Orthorhombic CsNaMnO2 from first principles

The starting structure is that of KNaMnO2 (Cccm), with K replaced by Cs.

Method
VASP relaxed the atoms and the lattice in PBE+U, with PBE PAW potentials (O, Na_pv, Mn_pv, Cs_sv), a 520 eV cutoff, Gaussian smearing of 0.05 eV, U = 3.9 eV on Mn d and 3×3×3 k-points along the computed cell's own vectors. r2SCAN was run once at that geometry, with no U, from the same starting spins. The spins are collinear and spin–orbit coupling is left out, so no moment has an orbital part. An atom's moment is the part within a sphere round it, so the atoms' moments needn't add up to the cell's. In a test, such moments on V to Ni lay typically 0.2 to 0.4 μB from measured ordered moments. In a test, a search of spin orders like the one below ended with antiparallel spins for three in four known antiferromagnets, and with parallel ones for seven in eight ferromagnets.

Computing times, on virtual CPUs of a shared Intel Xeon server
Method | k-points | Work | Runs | Total CPU time
PBE+U (VASP) | 3×3×3 | 1 cell of 20 atoms, relaxed | 9 | 67 min
r2SCAN (VASP) | 3×3×3 | 1 cell of 20 atoms, fixed geometry | 1 | 22 min
A total includes any relaxation, mostly from another method's geometry, and further runs for band edges, spin states, other properties or references, whose cells and meshes can differ.

The PBE+U formation energy is against the pure elements, each relaxed by the same method but with no U on Mn. It includes the fitted corrections of Wang et al. (2021) that the Materials Project uses: −0.687 eV for each O and −1.668 eV for each Mn. In a test on known compounds, such values lay typically 0.05 eV per atom from measured enthalpies, and over 0.18 in one case of ten. It doesn't show whether the crystal is stable against other compounds.

Structure
The crystal is orthorhombic (Cccm). Its 20-atom cell in JSON:
{"lattice_angstrom": [[4.9598, -5.2548, 0.0], [4.9598, 5.2548, 0.0], [0.0, 0.0, 6.9986]], "species": ["O", "O", "O", "O", "O", "O", "O", "O", "Na", "Na", "Na", "Na", "Mn", "Mn", "Mn", "Mn", "Cs", "Cs", "Cs", "Cs"], "fractional": [[0.1852, 0.8148, 0.25], [0.1852, 0.8148, 0.75], [0.8148, 0.1852, 0.75], [0.8148, 0.1852, 0.25], [0.6236, 0.8266, 0.0], [0.3764, 0.1734, 0.0], [0.8266, 0.6236, 0.5], [0.1734, 0.3764, 0.5], [0.8549, 0.8549, 0.75], [0.1451, 0.1451, 0.75], [0.8549, 0.8549, 0.25], [0.1451, 0.1451, 0.25], [0.3354, 0.8826, 0.0], [0.8826, 0.3354, 0.5], [0.6646, 0.1174, 0.0], [0.1174, 0.6646, 0.5], [0.5, 0.0, 0.5], [0.0, 0.5, 0.0], [0.5, 0.5, 0.75], [0.5, 0.5, 0.25]]}

Spin moments in μB, in the same order of atoms:
PBE+U: 0.00 0.00 0.00 0.00 −0.01 0.01 −0.01 0.01 0.00 0.00 0.00 0.00 4.48 4.48 −4.48 −4.48 0.00 0.00 0.00 0.00
r2SCAN: 0.00 0.00 0.00 0.00 −0.02 0.02 −0.02 0.02 0.00 0.00 0.00 0.00 4.33 4.33 −4.33 −4.33 0.00 0.00 0.00 0.00

Results
Net spin moment of the 20-atom cell: PBE+U gives 0.00 μB, r2SCAN gives 0.00 μB
Formation energy: PBE+U gives −1.645 eV/atom
Volume: PBE+U gives 18.24 Å³ per atom

In PBE+U the state given has antiparallel spins that cancel, and a gap at the computed k-points. Its spins started with sizes of 5 μB on Mn. The crystal was first relaxed from a start with parallel spins, and two other patterns of signs were then tried at that geometry. The lower lay 64 meV per atom of Mn below the first state, so it was relaxed in its turn and is the one given. The first had parallel spins, with a net moment of 20.00 μB for this cell. An order that wasn't tried may lie lower. The relaxation kept the symmetry of the atoms and their starting spins. Any distortions of under 0.02 Å were then averaged out.